Relaxed structures: Ge5Si3C4

In Ge5Si3C4, every Ge atom was replaced by Sn or Pb. Each began in the structure of Ge5Si3C4, and the atoms and the lattice relaxed within its symmetry.

Sn5Si3C4 (Pm), held on the lattice of Ge5Si3C4, relaxed in PBE (GPAW):
{"group": "Pm", "cell": {"a": 6.096, "b": 3.474, "c": 8.553, "beta": 90.49}, "sites": [["C", "1a", 0.0055, 0, 0.0517], ["C", "1a", 0.9923, 0, 0.2251], ["C", "1b", 0.486, 0.5, 0.2561], ["C", "1b", 0.848, 0.5, 0.5515], ["Si", "1a", 0.3231, 0, 0.6128], ["Si", "1a", 0.756, 0, 0.935], ["Si", "1b", 0.1136, 0.5, 0.6437], ["Sn", "1a", 0.3154, 0, 0.3258], ["Sn", "1a", 0.7132, 0, 0.6517], ["Sn", "1b", 0.1107, 0.5, 0.9282], ["Sn", "1b", 0.5109, 0.5, 0.0096], ["Sn", "1b", 0.8254, 0.5, 0.3088]]}
